Crystal record: In4BiSe3 (I4/mmm)

In4BiSe3 was derived from In4BiTe3 (I4/mmm) by replacing Te by Se.

The geometry is from r2SCAN (our DFT code, 500 eV cutoff) under symmetry constraints. Values from PBEsol (our DFT code) and the machine-learned potential PET-MAD-S 1.6 follow a separate relaxation.

Computing times, on virtual CPUs of a shared AMD EPYC server
Method | k-points | One run
r2SCAN (our DFT code) | 9×9×9 | 1.9 min on 1 CPU
r2SCAN (VASP) | 9×9×9 | not given
PBEsol (our DFT code) | 9×9×9 | 73 s on 1 CPU
OFR2 (VASP) | 9×9×9 | not given
r2SCAN+SOC (our DFT code) | 9×9×9 | 94 s on 4 CPUs
HSE06 (our DFT code) | 7×7×7 | 86 s on 12 CPUs
HISS (our DFT code) | 7×7×7 | 60 s on 12 CPUs
PET-MAD-S 1.6 | n/a | under 1 s on 1 CPU
One run is the wall time to compute the 8-atom cell from scratch, at fixed geometry with those k-points, plus any analysis of its bands, orbitals and charges, which differs between methods.

The density of states is a broadened average over interpolated bands, and can be 20% or more from the value at the Fermi level itself.

The crystal is tetragonal (I4/mmm). Its primitive cell in POSCAR format:
In4BiSe3
1.0
-2.9984 2.9984 5.9094
2.9984 -2.9984 5.9094
2.9984 2.9984 -5.9094
In Se Bi
4 3 1
Direct
0.5 0 0.5
0 0.5 0.5
0.2586 0.2586 0
0.7414 0.7414 0
0.5 0.5 0
0.75 0.25 0.5
0.25 0.75 0.5
0 0 0

Property | r2SCAN | PBEsol | PET-MAD-S 1.6
Formation energy (eV/atom) | −0.425 | −0.326 | −0.435
Volume per atom (Å³) | 26.56 | 25.83 | 26.76
Bulk modulus (GPa) | n/a | n/a | 56
Density of states at E_F (states/eV per atom) | 0.36 | 0.37 | n/a
Highest phonon at Γ (cm⁻¹) | n/a | 151 | 149

It has no band gap in r2SCAN, and the states at the Fermi level are mainly In s and Se p. It has none in HSE06 or HISS either.

At 0 K, PBEsol finds no imaginary vibration at the zone centre, though PET-MAD-S 1.6 finds it unstable, with imaginary vibration at the zone centre (down to 27i cm⁻¹).